FePSe4 (C2/m)

FePSe4 was derived from MnPSe4 (C2/m) by replacing Mn by Fe.

Structure relaxed by r2SCAN+rVV10 in the program VASP. Also run on that structure: PBEsol+SOC (VASP) and BEEF-vdW (VASP). Relaxed separately: rev-vdW-DF2 (VASP).

Computing times, on virtual CPUs of a shared Intel Xeon server
Method | k-points | One run
r2SCAN+rVV10 (VASP) | 11×7×11 | not given
rev-vdW-DF2 (VASP) | 11×7×11 | not given
PBEsol+SOC (VASP) | 11×7×11 | not given
BEEF-vdW (VASP) | 11×7×11 | not given
HSE06 (VASP) | 6×4×6 | not given
PBEsol+DMFT (w2dynamics) | 10×6×10 | 8.8 min on 8 CPUs
One run is the wall time to compute the 6-atom cell from scratch, at fixed geometry with those k-points, plus any analysis of its bands, orbitals and charges, which differs between methods. DMFT's k-points and times are for primitive cells, which can have fewer atoms, and one run covers its bands and all the iterations of its loop.

r2SCAN+rVV10 tends to overstate a metal's moments. The formation energy's elemental references include orthorhombic P. BEEF-vdW is a GGA with nonlocal correlation for dispersion forces, fitted with surface chemistry in mind. The density of states is a broadened average over interpolated bands, and can be 20% or more from the value at the Fermi level itself. The spins were started parallel, and another order may lie lower.

The crystal is monoclinic (C2/m). Its primitive cell in JSON:
{"lattice_angstrom": [[0.0, 3.4266, 0.0], [-0.8969, 0.0, 5.9942], [5.9764, -1.7133, -0.1193]], "species": ["P", "Fe", "Se", "Se", "Se", "Se"], "fractional": [[0.5, 0.5, 0.0], [0.0, 0.0, 0.0], [0.1169, 0.3617, 0.2338], [0.8831, 0.6383, 0.7662], [0.3877, 0.1324, 0.7754], [0.6123, 0.8676, 0.2246]]}

Property | r2SCAN+rVV10 | rev-vdW-DF2 | PBEsol+SOC | BEEF-vdW
Formation energy (eV/atom) | −0.184 | −0.193 | n/a | n/a
Spin moment per atom (μB) | 0.17 | 0.15 | 0.16 | 0.16
Volume per atom (Å³) | 20.40 | 20.02 | n/a | n/a
Density of states at E_F (states/eV per atom) | 0.08 | 0.45 | 0.44 | 0.32

It has no band gap in r2SCAN+rVV10, and the states at the Fermi level are mainly Fe d and Se p. Dynamical mean-field theory (PBEsol+DMFT in w2dynamics; U = 6.6 eV and J = 0.82 eV on Fe d; a static U of 2 eV on P p and 3 eV on Se p) describes the paramagnet at 600 K. Such results depend on U and J, and some true Mott insulators stay metals. The paramagnet is a metal whose quasiparticles are damped, so its mass enhancement is rough. It has a mass enhancement of 2.9 and unscreened d moments of up to 1.0 μB.